Computed properties of BaCaNb2O6 (Fm-3m)

BaCaNb2O6 was built from BaSrTi2O6 (I-42m; itself made from SrTiO3 by substitution) by replacing Ti by Nb, then replacing Sr by Ca.

How was it computed?
The geometry is from PBEsol (Quantum ESPRESSO, 40 Ry cutoff) under symmetry constraints. Values from the machine-learned potential MACE-MPA-0 follow a separate relaxation.

Computing times, on virtual CPUs of a shared server
Method | k-points | One run
PBEsol (Quantum ESPRESSO) | 7×7×7 | 2.7 min on 1 CPU
r2SCAN (VASP) | 7×7×7 | not given
MACE-MPA-0 | n/a | under 1 s on 1 CPU
One run is the wall time to compute the 10-atom cell from scratch, at fixed geometry with those k-points, plus any analysis of its bands, orbitals and charges, which differs between methods.

A machine-learned potential finds that this structure, once disturbed, distorts and gains at least 9 meV per atom. The density of states is a broadened average over interpolated bands, and can be 20% or more from the value at the Fermi level itself.

Where are the atoms?
Cubic, Fm-3m (No. 225), with a = 8.067 Å
O 24d (0, 1/4, 1/4)
Nb 8c (1/4, 1/4, 1/4)
Ca 4a (0, 0, 0)
Ba 4b (0, 0, 1/2)

What does the calculation predict?
Property | Method and value
Formation energy (eV/atom) | PBEsol gives −2.894, MACE-MPA-0 gives −2.846
Volume per atom (Å³) | PBEsol gives 13.12, MACE-MPA-0 gives 13.73
Bulk modulus (GPa) | PBEsol gives 190, MACE-MPA-0 gives 170
Density of states at E_F (states/eV per atom) | PBEsol gives 0.25
Shear modulus (GPa) | PBEsol gives 85, MACE-MPA-0 gives 69
Debye temperature from elasticity (K) | PBEsol gives 540, MACE-MPA-0 gives 490
Highest phonon at Γ (cm⁻¹) | PBEsol gives 753, MACE-MPA-0 gives 681

It has no band gap in PBEsol, and the states at the Fermi level are mainly Nb d.

What is known of its stability?
At 0 K, PBEsol finds it unstable, with imaginary vibration at the zone centre (down to 99i cm⁻¹).